Relaxed structures: Sn3SeS5

Biaxial strain was applied to Sn3SeS5 in the (0001) plane. Positive strain is tensile. The atoms and the rest of the lattice relaxed, so that the only stress is the imposed one.

Sn3SeS5 (P3m1), relaxed in HSE06+D3(BJ):
{"group": "P3m1", "cell": {"a": 3.651, "c": 17.324}, "sites": [["S", "1b", "1/3", "2/3", 0.0824], ["S", "1b", "1/3", "2/3", 0.7533], ["S", "1c", "2/3", "1/3", 0.2441], ["S", "1c", "2/3", "1/3", 0.5868], ["S", "1c", "2/3", "1/3", 0.916], ["Se", "1b", "1/3", "2/3", 0.4202], ["Sn", "1a", 0, 0, 0.3278], ["Sn", "1a", 0, 0, 0.6702], ["Sn", "1a", 0, 0, 0.9993]]}

Sn3SeS5 (P3m1), -0.75% biaxial strain in the (0001) plane, relaxed in r2SCAN+D3(BJ):
{"group": "P3m1", "cell": {"a": 3.659, "c": 18.099}, "sites": [["S", "1b", "1/3", "2/3", 0.0799], ["S", "1b", "1/3", "2/3", 0.751], ["S", "1c", "2/3", "1/3", 0.2466], ["S", "1c", "2/3", "1/3", 0.5894], ["S", "1c", "2/3", "1/3", 0.9184], ["Se", "1b", "1/3", "2/3", 0.4173], ["Sn", "1a", 0, 0, 0.3278], ["Sn", "1a", 0, 0, 0.6703], ["Sn", "1a", 0, 0, 0.9992]]}

Sn3SeS5 (P3m1), -0.75% biaxial strain in the (0001) plane, relaxed in rVV10:
{"group": "P3m1", "cell": {"a": 3.745, "c": 17.757}, "sites": [["S", "1b", "1/3", "2/3", 0.0829], ["S", "1b", "1/3", "2/3", 0.7546], ["S", "1c", "2/3", "1/3", 0.2428], ["S", "1c", "2/3", "1/3", 0.5868], ["S", "1c", "2/3", "1/3", 0.9152], ["Se", "1b", "1/3", "2/3", 0.4205], ["Sn", "1a", 0, 0, 0.3272], ["Sn", "1a", 0, 0, 0.6709], ["Sn", "1a", 0, 0, 0.9991]]}

Sn3SeS5 (P3m1), -0.75% biaxial strain in the (0001) plane, relaxed in HSE06+D3(BJ):
{"group": "P3m1", "cell": {"a": 3.623, "c": 17.426}, "sites": [["S", "1b", "1/3", "2/3", 0.0825], ["S", "1b", "1/3", "2/3", 0.7533], ["S", "1c", "2/3", "1/3", 0.2442], ["S", "1c", "2/3", "1/3", 0.5866], ["S", "1c", "2/3", "1/3", 0.9159], ["Se", "1b", "1/3", "2/3", 0.4203], ["Sn", "1a", 0, 0, 0.3278], ["Sn", "1a", 0, 0, 0.6701], ["Sn", "1a", 0, 0, 0.9993]]}

Sn3SeS5 (P3m1), +0.75% biaxial strain in the (0001) plane, relaxed in r2SCAN+D3(BJ):
{"group": "P3m1", "cell": {"a": 3.715, "c": 17.885}, "sites": [["S", "1b", "1/3", "2/3", 0.0797], ["S", "1b", "1/3", "2/3", 0.7511], ["S", "1c", "2/3", "1/3", 0.2465], ["S", "1c", "2/3", "1/3", 0.5898], ["S", "1c", "2/3", "1/3", 0.9185], ["Se", "1b", "1/3", "2/3", 0.4171], ["Sn", "1a", 0, 0, 0.3276], ["Sn", "1a", 0, 0, 0.6706], ["Sn", "1a", 0, 0, 0.9992]]}

Sn3SeS5 (P3m1), +0.75% biaxial strain in the (0001) plane, relaxed in rVV10:
{"group": "P3m1", "cell": {"a": 3.802, "c": 17.479}, "sites": [["S", "1b", "1/3", "2/3", 0.0831], ["S", "1b", "1/3", "2/3", 0.755], ["S", "1c", "2/3", "1/3", 0.2423], ["S", "1c", "2/3", "1/3", 0.5867], ["S", "1c", "2/3", "1/3", 0.915], ["Se", "1b", "1/3", "2/3", 0.4207], ["Sn", "1a", 0, 0, 0.327], ["Sn", "1a", 0, 0, 0.6711], ["Sn", "1a", 0, 0, 0.9991]]}

Sn3SeS5 (P3m1), +0.75% biaxial strain in the (0001) plane, relaxed in HSE06+D3(BJ):
{"group": "P3m1", "cell": {"a": 3.678, "c": 17.216}, "sites": [["S", "1b", "1/3", "2/3", 0.0823], ["S", "1b", "1/3", "2/3", 0.7532], ["S", "1c", "2/3", "1/3", 0.2441], ["S", "1c", "2/3", "1/3", 0.5869], ["S", "1c", "2/3", "1/3", 0.9161], ["Se", "1b", "1/3", "2/3", 0.4202], ["Sn", "1a", 0, 0, 0.3277], ["Sn", "1a", 0, 0, 0.6702], ["Sn", "1a", 0, 0, 0.9993]]}

Sn3SeS5 (P3m1), +1.5% biaxial strain in the (0001) plane, relaxed in r2SCAN+D3(BJ):
{"group": "P3m1", "cell": {"a": 3.742, "c": 17.774}, "sites": [["S", "1b", "1/3", "2/3", 0.0797], ["S", "1b", "1/3", "2/3", 0.7511], ["S", "1c", "2/3", "1/3", 0.2464], ["S", "1c", "2/3", "1/3", 0.5898], ["S", "1c", "2/3", "1/3", 0.9185], ["Se", "1b", "1/3", "2/3", 0.4171], ["Sn", "1a", 0, 0, 0.3275], ["Sn", "1a", 0, 0, 0.6706], ["Sn", "1a", 0, 0, 0.9992]]}

Sn3SeS5 (P3m1), +1.5% biaxial strain in the (0001) plane, relaxed in rVV10:
{"group": "P3m1", "cell": {"a": 3.83, "c": 17.33}, "sites": [["S", "1b", "1/3", "2/3", 0.0833], ["S", "1b", "1/3", "2/3", 0.7553], ["S", "1c", "2/3", "1/3", 0.2419], ["S", "1c", "2/3", "1/3", 0.5866], ["S", "1c", "2/3", "1/3", 0.9148], ["Se", "1b", "1/3", "2/3", 0.4209], ["Sn", "1a", 0, 0, 0.3269], ["Sn", "1a", 0, 0, 0.6712], ["Sn", "1a", 0, 0, 0.9991]]}

Sn3SeS5 (P3m1), +1.5% biaxial strain in the (0001) plane, relaxed in HSE06+D3(BJ):
{"group": "P3m1", "cell": {"a": 3.705, "c": 17.103}, "sites": [["S", "1b", "1/3", "2/3", 0.0822], ["S", "1b", "1/3", "2/3", 0.7533], ["S", "1c", "2/3", "1/3", 0.2441], ["S", "1c", "2/3", "1/3", 0.5871], ["S", "1c", "2/3", "1/3", 0.9161], ["Se", "1b", "1/3", "2/3", 0.4201], ["Sn", "1a", 0, 0, 0.3276], ["Sn", "1a", 0, 0, 0.6703], ["Sn", "1a", 0, 0, 0.9993]]}

Sn3SeS5 (P3m1), +1.5% biaxial strain in the (0001) plane, other dimensions held, relaxed in r2SCAN+D3(BJ):
{"group": "P3m1", "cell": {"a": 3.742, "c": 17.996}, "sites": [["S", "1b", "1/3", "2/3", 0.0789], ["S", "1b", "1/3", "2/3", 0.7501], ["S", "1c", "2/3", "1/3", 0.2474], ["S", "1c", "2/3", "1/3", 0.5907], ["S", "1c", "2/3", "1/3", 0.9195], ["Se", "1b", "1/3", "2/3", 0.4161], ["Sn", "1a", 0, 0, 0.3276], ["Sn", "1a", 0, 0, 0.6705], ["Sn", "1a", 0, 0, 0.9993]]}

Sn3SeS5 (P3m1), +1.5% biaxial strain in the (0001) plane, other dimensions held, relaxed in rVV10:
{"group": "P3m1", "cell": {"a": 3.83, "c": 17.621}, "sites": [["S", "1b", "1/3", "2/3", 0.0822], ["S", "1b", "1/3", "2/3", 0.754], ["S", "1c", "2/3", "1/3", 0.2433], ["S", "1c", "2/3", "1/3", 0.5877], ["S", "1c", "2/3", "1/3", 0.916], ["Se", "1b", "1/3", "2/3", 0.4197], ["Sn", "1a", 0, 0, 0.327], ["Sn", "1a", 0, 0, 0.671], ["Sn", "1a", 0, 0, 0.9992]]}

Sn3SeS5 (P3m1), +1.5% biaxial strain in the (0001) plane, other dimensions held, relaxed in HSE06+D3(BJ):
{"group": "P3m1", "cell": {"a": 3.705, "c": 17.324}, "sites": [["S", "1b", "1/3", "2/3", 0.0813], ["S", "1b", "1/3", "2/3", 0.7522], ["S", "1c", "2/3", "1/3", 0.2451], ["S", "1c", "2/3", "1/3", 0.5879], ["S", "1c", "2/3", "1/3", 0.9171], ["Se", "1b", "1/3", "2/3", 0.4192], ["Sn", "1a", 0, 0, 0.3277], ["Sn", "1a", 0, 0, 0.6702], ["Sn", "1a", 0, 0, 0.9993]]}
